Relaxed structures: LuCuO3

Films of LuCuO3 with (100) faces were cut to different thicknesses. Each has the bulk's composition, and bare surfaces. Indices refer to the conventional cell of the ordered crystal (Pnma). The in-plane lattice was held at the bulk's, and all atoms relaxed.

LuCuO3 (Pnma), relaxed in PBEsol:
{"group": "Pnma", "cell": {"a": 6.098, "b": 6.854, "c": 5.114}, "sites": [["Cu", "4a", 0, 0, 0], ["Lu", "4c", 0.1037, 0.25, 0.4738], ["O", "4c", 0.0514, 0.75, 0.1297], ["O", "8d", 0.1571, 0.5521, 0.7011]]}

LuCuO3 (Pnma), relaxed in r2SCAN+D3(BJ)-ATM:
{"group": "Pnma", "cell": {"a": 6.095, "b": 6.876, "c": 5.116}, "sites": [["Cu", "4a", 0, 0, 0], ["Lu", "4c", 0.1033, 0.25, 0.4755], ["O", "4c", 0.0493, 0.75, 0.1273], ["O", "8d", 0.1557, 0.5523, 0.7021]]}

The (100) surface of LuCuO3 (Pnma), 6.1 Å film, relaxed in HSE06:
20
Lattice="6.8213 0 0 0 5.1654 0 0 0 17.9649" pbc="T T F"
O 3.627 4.195 6.577
O 6.605 4.195 6.577
O 5.116 1.962 7.042
Lu 1.705 5.075 7.095
Cu 3.445 2.599 7.385
Cu 6.787 2.599 7.385
O 1.705 3.101 7.784
Lu 5.116 5.092 7.967
O 0.298 1.087 8.346
O 3.113 1.087 8.346
O 3.708 3.67 9.619
O 6.524 3.67 9.619
Lu 1.705 2.51 9.998
O 5.116 0.518 10.181
Cu 0.034 0.016 10.58
Cu 3.377 0.016 10.58
Lu 5.116 2.492 10.87
O 1.705 4.545 10.923
O 0.216 1.613 11.388
O 3.195 1.613 11.388

The (100) surface of LuCuO3 (Pnma), 6.1 Å film, relaxed in PBEsol:
20
Lattice="6.8557 0 0 0 5.1135 0 0 0 17.9649" pbc="T T F"
O 3.636 4.186 6.589
O 6.647 4.186 6.589
O 5.142 1.916 7.059
Lu 1.714 5.045 7.122
Cu 3.467 2.573 7.411
Cu 6.816 2.573 7.411
O 1.714 3.07 7.8
Lu 5.142 5 7.982
O 0.304 1.066 8.414
O 3.124 1.066 8.414
O 3.731 3.623 9.551
O 6.552 3.623 9.551
Lu 1.714 2.443 9.983
O 5.142 0.514 10.165
Cu 0.039 0.016 10.554
Cu 3.389 0.016 10.554
Lu 5.142 2.489 10.843
O 1.714 4.473 10.906
O 0.208 1.629 11.376
O 3.22 1.629 11.376

The (100) surface of LuCuO3 (Pnma), 6.1 Å film, relaxed in r2SCAN:
20
Lattice="6.8832 0 0 0 5.1303 0 0 0 17.9649" pbc="T T F"
O 3.652 4.191 6.591
O 6.673 4.191 6.591
O 5.162 1.938 7.087
Lu 1.721 5.058 7.118
Cu 3.477 2.581 7.411
Cu 6.848 2.581 7.411
O 1.721 3.075 7.786
Lu 5.162 5.024 7.979
O 0.309 1.072 8.404
O 3.133 1.072 8.404
O 3.75 3.637 9.561
O 6.575 3.637 9.561
Lu 1.721 2.459 9.986
O 5.162 0.51 10.179
Cu 0.035 0.016 10.554
Cu 3.406 0.016 10.554
Lu 5.162 2.493 10.846
O 1.721 4.503 10.878
O 0.21 1.626 11.373
O 3.231 1.626 11.373

The (100) surface of LuCuO3 (Pnma), 6.1 Å film, relaxed in r2SCAN+D3(BJ)-ATM:
20
Lattice="6.8768 0 0 0 5.1166 0 0 0 17.9649" pbc="T T F"
O 3.648 4.181 6.59
O 6.667 4.181 6.59
O 5.158 1.933 7.092
Lu 1.719 5.048 7.118
Cu 3.474 2.574 7.416
Cu 6.842 2.574 7.416
O 1.719 3.068 7.788
Lu 5.158 5.007 7.981
O 0.309 1.067 8.411
O 3.13 1.067 8.411
O 3.747 3.625 9.554
O 6.568 3.625 9.554
Lu 1.719 2.449 9.984
O 5.158 0.509 10.177
Cu 0.035 0.016 10.549
Cu 3.403 0.016 10.549
Lu 5.158 2.49 10.847
O 1.719 4.491 10.873
O 0.21 1.623 11.375
O 3.229 1.623 11.375

The (100) surface of LuCuO3 (Pnma), 9.1 Å film, relaxed in HSE06:
30
Lattice="6.8213 0 0 0 5.1654 0 0 0 21.0127" pbc="T T F"
O 3.642 4.231 6.559
O 6.59 4.231 6.559
O 5.116 1.981 6.993
Lu 1.705 5.111 7.029
Cu 3.455 2.632 7.358
Cu 6.777 2.632 7.358
O 1.705 3.144 7.73
Lu 5.116 5.135 7.976
O 0.318 1.113 8.313
O 3.093 1.113 8.313
O 3.743 3.647 9.589
O 6.489 3.647 9.589
Lu 1.705 2.479 9.893
O 5.116 0.637 10.183
Cu 0 0 10.506
Cu 3.411 0 10.506
O 1.705 4.529 10.83
Lu 5.116 2.686 11.12
O 0.332 1.519 11.423
O 3.078 1.519 11.423
O 3.729 4.052 12.699
O 6.503 4.052 12.699
Lu 1.705 0.031 13.036
O 5.116 2.021 13.283
Cu 0.045 2.534 13.655
Cu 3.366 2.534 13.655
Lu 5.116 0.055 13.984
O 1.705 3.184 14.019
O 0.231 0.934 14.454
O 3.179 0.934 14.454

The (100) surface of LuCuO3 (Pnma), 9.1 Å film, relaxed in PBEsol:
30
Lattice="6.8557 0 0 0 5.1135 0 0 0 21.0127" pbc="T T F"
O 3.65 4.211 6.605
O 6.633 4.211 6.605
O 5.142 1.92 7.04
Lu 1.714 5.071 7.092
Cu 3.48 2.59 7.417
Cu 6.804 2.59 7.417
O 1.714 3.097 7.77
Lu 5.142 5.027 8.022
O 0.323 1.078 8.423
O 3.105 1.078 8.423
O 3.768 3.59 9.551
O 6.515 3.59 9.551
Lu 1.714 2.42 9.91
O 5.142 0.648 10.194
Cu 0 0 10.506
Cu 3.428 0 10.506
O 1.714 4.466 10.819
Lu 5.142 2.694 11.103
O 0.34 1.523 11.462
O 3.087 1.523 11.462
O 3.751 4.036 12.59
O 6.533 4.036 12.59
Lu 1.714 0.086 12.99
O 5.142 2.017 13.243
Cu 0.052 2.523 13.596
Cu 3.376 2.523 13.596
Lu 5.142 0.043 13.921
O 1.714 3.194 13.973
O 0.223 0.903 14.408
O 3.205 0.903 14.408

The (100) surface of LuCuO3 (Pnma), 9.1 Å film, relaxed in r2SCAN:
30
Lattice="6.8832 0 0 0 5.1303 0 0 0 21.0127" pbc="T T F"
O 3.666 4.219 6.602
O 6.658 4.219 6.602
O 5.162 1.945 7.056
Lu 1.721 5.085 7.083
Cu 3.49 2.603 7.411
Cu 6.835 2.603 7.411
O 1.721 3.106 7.755
Lu 5.162 5.058 8.014
O 0.326 1.088 8.404
O 3.115 1.088 8.404
O 3.784 3.609 9.56
O 6.541 3.609 9.56
Lu 1.721 2.437 9.91
O 5.162 0.638 10.205
Cu 0 0 10.506
Cu 3.442 0 10.506
O 1.721 4.492 10.808
Lu 5.162 2.693 11.103
O 0.342 1.521 11.453
O 3.099 1.521 11.453
O 3.768 4.042 12.609
O 6.557 4.042 12.609
Lu 1.721 0.072 12.999
O 5.162 2.024 13.258
Cu 0.048 2.527 13.602
Cu 3.393 2.527 13.602
Lu 5.162 0.045 13.93
O 1.721 3.185 13.957
O 0.225 0.911 14.411
O 3.217 0.911 14.411

The (100) surface of LuCuO3 (Pnma), 9.1 Å film, relaxed in r2SCAN+D3(BJ)-ATM:
30
Lattice="6.8768 0 0 0 5.1166 0 0 0 21.0127" pbc="T T F"
O 3.663 4.208 6.607
O 6.653 4.208 6.607
O 5.158 1.939 7.065
Lu 1.719 5.074 7.091
Cu 3.487 2.595 7.421
Cu 6.828 2.595 7.421
O 1.719 3.096 7.761
Lu 5.158 5.04 8.022
O 0.326 1.082 8.417
O 3.113 1.082 8.417
O 3.781 3.598 9.557
O 6.534 3.598 9.557
Lu 1.719 2.428 9.913
O 5.158 0.636 10.209
Cu 0 0 10.506
Cu 3.438 0 10.506
O 1.719 4.481 10.804
Lu 5.158 2.689 11.1
O 0.343 1.519 11.456
O 3.096 1.519 11.456
O 3.764 4.035 12.596
O 6.551 4.035 12.596
Lu 1.719 0.077 12.991
O 5.158 2.021 13.251
Cu 0.049 2.522 13.592
Cu 3.39 2.522 13.592
Lu 5.158 0.043 13.922
O 1.719 3.178 13.947
O 0.224 0.909 14.406
O 3.214 0.909 14.406

The (100) surface of LuCuO3 (Pnma), 12.2 Å film, relaxed in HSE06:
40
Lattice="6.8213 0 0 0 5.1654 0 0 0 24.0605" pbc="T T F"
O 3.643 4.218 6.526
O 6.589 4.218 6.526
O 5.116 1.968 6.958
Lu 1.705 5.098 6.994
Cu 3.456 2.619 7.325
Cu 6.776 2.619 7.325
O 1.705 3.132 7.696
Lu 5.116 5.123 7.944
O 0.319 1.1 8.279
O 3.092 1.1 8.279
O 3.749 3.625 9.566
O 6.483 3.625 9.566
Lu 1.705 2.459 9.853
O 5.116 0.627 10.14
Cu 3.42 5.144 10.48
Cu 6.812 5.144 10.48
O 1.705 4.507 10.785
Lu 5.116 2.66 11.118
O 0.344 1.5 11.397
O 3.066 1.5 11.397
O 3.755 4.083 12.663
O 6.477 4.083 12.663
Lu 1.705 0.077 12.943
O 5.116 1.924 13.275
Cu 0.009 2.561 13.581
Cu 3.401 2.561 13.581
O 1.705 3.21 13.921
Lu 5.116 5.042 14.207
O 0.339 1.042 14.494
O 3.072 1.042 14.494
O 3.73 3.682 15.782
O 6.502 3.682 15.782
Lu 1.705 2.54 16.116
O 5.116 0.55 16.365
Cu 0.045 0.036 16.736
Cu 3.365 0.036 16.736
Lu 5.116 2.516 17.067
O 1.705 4.55 17.103
O 0.232 1.635 17.534
O 3.179 1.635 17.534

The (100) surface of LuCuO3 (Pnma), 12.2 Å film, relaxed in PBEsol:
40
Lattice="6.8557 0 0 0 5.1135 0 0 0 24.0605" pbc="T T F"
O 3.65 4.202 6.606
O 6.633 4.202 6.606
O 5.142 1.91 7.038
Lu 1.714 5.063 7.092
Cu 3.481 2.581 7.417
Cu 6.803 2.581 7.417
O 1.714 3.089 7.768
Lu 5.142 5.017 8.023
O 0.323 1.069 8.423
O 3.105 1.069 8.423
O 3.774 3.576 9.559
O 6.509 3.576 9.559
Lu 1.714 2.409 9.903
O 5.142 0.649 10.18
Cu 3.438 5.103 10.513
Cu 6.845 5.103 10.513
O 1.714 4.455 10.804
Lu 5.142 2.677 11.131
O 0.351 1.516 11.473
O 3.077 1.516 11.473
O 3.779 4.072 12.588
O 6.505 4.072 12.588
Lu 1.714 0.12 12.929
O 5.142 1.898 13.256
Cu 0.01 2.546 13.548
Cu 3.417 2.546 13.548
O 1.714 3.205 13.88
Lu 5.142 4.966 14.157
O 0.347 1.019 14.501
O 3.081 1.019 14.501
O 3.751 3.626 15.638
O 6.533 3.626 15.638
Lu 1.714 2.461 16.038
O 5.142 0.532 16.293
Cu 0.053 0.024 16.643
Cu 3.375 0.024 16.643
Lu 5.142 2.506 16.969
O 1.714 4.467 17.023
O 0.223 1.645 17.455
O 3.205 1.645 17.455

The (100) surface of LuCuO3 (Pnma), 12.2 Å film, relaxed in r2SCAN:
40
Lattice="6.8832 0 0 0 5.1303 0 0 0 24.0605" pbc="T T F"
O 3.667 4.209 6.597
O 6.658 4.209 6.597
O 5.162 1.934 7.048
Lu 1.721 5.076 7.077
Cu 3.491 2.593 7.405
Cu 6.834 2.593 7.405
O 1.721 3.097 7.748
Lu 5.162 5.048 8.009
O 0.327 1.078 8.397
O 3.114 1.078 8.397
O 3.79 3.592 9.564
O 6.534 3.592 9.564
Lu 1.721 2.424 9.897
O 5.162 0.637 10.185
Cu 3.452 5.117 10.507
Cu 6.873 5.117 10.507
O 1.721 4.478 10.79
Lu 5.162 2.672 11.127
O 0.353 1.511 11.457
O 3.089 1.511 11.457
O 3.795 4.076 12.604
O 6.53 4.076 12.604
Lu 1.721 0.107 12.933
O 5.162 1.913 13.271
Cu 0.01 2.552 13.554
Cu 3.431 2.552 13.554
O 1.721 3.202 13.876
Lu 5.162 4.989 14.163
O 0.349 1.027 14.497
O 3.093 1.027 14.497
O 3.769 3.643 15.663
O 6.556 3.643 15.663
Lu 1.721 2.483 16.052
O 5.162 0.531 16.312
Cu 0.049 0.028 16.655
Cu 3.392 0.028 16.655
Lu 5.162 2.51 16.984
O 1.721 4.5 17.013
O 0.225 1.644 17.463
O 3.217 1.644 17.463

The (100) surface of LuCuO3 (Pnma), 12.2 Å film, relaxed in r2SCAN+D3(BJ)-ATM:
40
Lattice="6.8768 0 0 0 5.1166 0 0 0 24.0605" pbc="T T F"
O 3.663 4.198 6.608
O 6.653 4.198 6.608
O 5.158 1.928 7.063
Lu 1.719 5.065 7.091
Cu 3.488 2.585 7.422
Cu 6.827 2.585 7.422
O 1.719 3.087 7.761
Lu 5.158 5.029 8.023
O 0.327 1.072 8.417
O 3.112 1.072 8.417
O 3.788 3.582 9.567
O 6.528 3.582 9.567
Lu 1.719 2.416 9.908
O 5.158 0.636 10.195
Cu 3.449 5.104 10.513
Cu 6.866 5.104 10.513
O 1.719 4.468 10.791
Lu 5.158 2.669 11.129
O 0.353 1.509 11.466
O 3.086 1.509 11.466
O 3.791 4.068 12.595
O 6.524 4.068 12.595
Lu 1.719 0.111 12.931
O 5.158 1.91 13.269
Cu 0.011 2.546 13.548
Cu 3.428 2.546 13.548
O 1.719 3.194 13.866
Lu 5.158 4.974 14.153
O 0.349 1.024 14.494
O 3.089 1.024 14.494
O 3.765 3.631 15.643
O 6.55 3.631 15.643
Lu 1.719 2.471 16.038
O 5.158 0.528 16.3
Cu 0.05 0.026 16.638
Cu 3.389 0.026 16.638
Lu 5.158 2.506 16.97
O 1.719 4.486 16.997
O 0.224 1.64 17.452
O 3.214 1.64 17.452
